Pb4Si4C5Ge3 (Pm)

Pb4Si4C5Ge3 was built from Sn4Si4C5Ge3 (Pm; itself made from SiC by substitution) by replacing Sn by Pb.

Method
Structure relaxed by r2SCAN in our DFT code. Relaxed separately: the machine-learned potential MACE-MPA-0.

Computing times, on virtual CPUs of a shared Intel Xeon (Granite Rapids) server
Method | k-points | One run
r2SCAN (our DFT code) | 5×9×3 | 2 min on 4 CPUs
r2SCAN (VASP) | 5×9×3 | not given
r2SCAN+SOC (our DFT code) | 5×9×3 | 13 min on 4 CPUs
MACE-MPA-0 | n/a | under 1 s on 1 CPU
One run is the wall time to compute the 16-atom cell from scratch, at fixed geometry with those k-points, plus any analysis of its bands, orbitals and charges, which differs between methods.

The formation energy's elemental references include diamond-cubic C. The density of states is a broadened average over interpolated bands, and can be 20% or more from the value at the Fermi level itself.

Structure
The crystal is monoclinic (Pm). Its primitive cell in fractional coordinates:
a, b, c = 6.703, 3.497, 12.527 Å; α, β, γ = 90°, 89.03°, 90°
C 0.3758 0.5 0.4323
C 0.3403 0.5 0.9112
C 0.2272 0 0.7113
C 0.758 0 0.4248
C 0.852 0 0.9281
Si 0.339 0.5 0.2872
Si 0.3256 0.5 0.7608
Si 0.8118 0 0.2786
Si 0.6444 0.5 0.4666
Ge 0.1454 0 0.2136
Ge 0.6444 0.5 0.1952
Ge 0.6346 0.5 0.659
Pb 0.174 0 0.5079
Pb 0.1741 0 0.9918
Pb 0.8911 0 0.7503
Pb 0.6624 0.5 0.9814

Stability
At 0 K, MACE-MPA-0 finds no imaginary vibration in a supercell of 32 atoms. In r2SCAN it is unstable against its elements.

Properties
Property | r2SCAN | MACE-MPA-0
Formation energy (eV/atom) | 0.681 | 0.653
Volume per atom (Å³) | 18.35 | 18.36
Bulk modulus (GPa) | n/a | 63
Density of states within 0.4 eV of E_F (states/eV per atom) | 0.19 | n/a

It has no band gap in r2SCAN.